Monoclinic In2GaAlSe6 from first principles

The starting structure is a calculated one from the Alexandria database (agm004979444).

How was it computed?
Structure relaxed by HSE06 in our DFT code. Also run on that structure: G0W0@r2SCAN (VASP). Relaxed separately: r2SCAN (our DFT code).

Computing times, on virtual CPUs of a shared AMD EPYC server
Method | k-points | One run
HSE06 (our DFT code) | 3×3×4 | 60 s on 8 CPUs
HSE06 (VASP) | 2×2×3 | not given
r2SCAN (our DFT code) | 3×3×4 | 82 s on 2 CPUs
r2SCAN+rVV10 (our DFT code) | 3×3×4 | 52 s on 2 CPUs
HSEsol (VASP) | 2×2×3 | not given
G0W0@r2SCAN (VASP) | 2×2×4 | not given
One run is the wall time to compute the 20-atom cell from scratch, at fixed geometry with those k-points, plus any analysis of its bands, orbitals and charges, which differs between methods. Semilocal runs correct the energies, forces and stresses of HSE06 (VASP) and HSEsol (VASP) for a coarse k-mesh, and a single run's time leaves them out.

The G0W0@r2SCAN gap is rough, as its basis and k-mesh aren't fully converged.

Where are the atoms?
data_In2GaAlSe6
_symmetry_space_group_name_H-M 'C2/c'
_symmetry_Int_Tables_number 15
_cell_length_a 12.12
_cell_length_b 16.51
_cell_length_c 6.254
_cell_angle_alpha 90
_cell_angle_beta 120.82
_cell_angle_gamma 90
loop_
_atom_site_label
_atom_site_fract_x
_atom_site_fract_y
_atom_site_fract_z
Al1 0 0.3241 0.25
Ga1 0 0.6819 0.25
Se1 0.1105 0.4088 0.1066
Se2 0.1325 0.0768 0.1484
Se3 0.3648 0.2502 0.372
In1 0.1266 0.0834 0.5691

Al has 4 Se at 2.41 Å; In has 5 Se at 2.67 to 2.77 Å; Ga has 4 Se at 2.41 to 2.44 Å.

What does the calculation predict?
Property | HSE06 | G0W0@r2SCAN | r2SCAN
Band gap (eV) | 1.47 | 1.62 | 1.04
Formation energy (eV/atom) | −0.697 | n/a | −0.731
Volume per atom (Å³) | 26.87 | n/a | 26.57
Harmonic-mean electron mass (m_e) | n/a | n/a | 0.166
Harmonic-mean hole mass (m_e) | n/a | n/a | 1.37

In HSE06 the gap is direct; the valence edge is mainly Se p; the conduction edge is mainly In s, Se p and Se s. HLE16 in the program VASP disagrees on the harmonic-mean hole mass, giving 1.98 m_e. LDA in the program GPAW disagrees on the band gap, giving 0.50 eV.

What is known of its stability?
At 0 K, PBEsol in our DFT code finds no imaginary vibration at the zone centre.